Computed properties of Mg4ZnO5 (C2/m)

The starting structure is that of MgO (Fm-3m), with 1/5 of the Mg replaced by Zn in one ordered arrangement.

The DFT code relaxed the cell in PBEsol, with the DFT code's soft PAW datasets, plane waves to 420 eV, Gaussian smearing of 0.02 eV. That geometry also served for r2SCAN+rVV10. A copy was also relaxed with the machine-learned potential MACE-MPA-0+D3(BJ).

Computing times, on virtual CPUs of a shared Intel Xeon (Granite Rapids) server
Method | k-points | One run
PBEsol | 8×8×8 | 48 s on 2 CPUs
r2SCAN+rVV10 | 8×8×8 | 2.8 min on 1 CPU
MACE-MPA-0+D3(BJ) | n/a | under 1 s on 1 CPU
One run is the wall time to compute the 10-atom cell from scratch, at fixed geometry with those k-points, plus any analysis of its bands, orbitals and charges, which differs between methods.

Property | Method and value
Band gap (eV) | PBEsol gives 3.45, r2SCAN+rVV10 gives 4.27
Formation energy (eV/atom) | PBEsol gives −2.490, MACE-MPA-0+D3(BJ) gives −2.677
Volume per atom (Å³) | PBEsol gives 9.42, MACE-MPA-0+D3(BJ) gives 9.44
Bulk modulus (GPa) | PBEsol gives 163, MACE-MPA-0+D3(BJ) gives 162
Harmonic-mean electron mass (m_e) | r2SCAN+rVV10 gives 0.345
Harmonic-mean hole mass (m_e) | r2SCAN+rVV10 gives 1.24
Shear modulus (GPa) | PBEsol gives 111, MACE-MPA-0+D3(BJ) gives 109

In PBEsol the gap is indirect; the valence edge is mainly O p; the conduction edge is mainly O s and Mg s.

At 0 K, PBEsol finds no imaginary vibration at the zone centre.

The crystal is monoclinic, C2/m (No. 12), with a = 9.904 Å, b = 2.990 Å, c = 7.314 Å, β = 119.5°. Its sites are O 4i (0.397, 0, 0.602), 4i (0.799, 0, 0.197), 2a (0, 0, 0); Mg 4i (0.402, 0, 0.103), 4i (0.202, 0, 0.300); Zn 2c (0, 0, 1/2). Mg has 6 O at 2.10 to 2.12 Å; Zn has 6 O at 2.13 to 2.14 Å.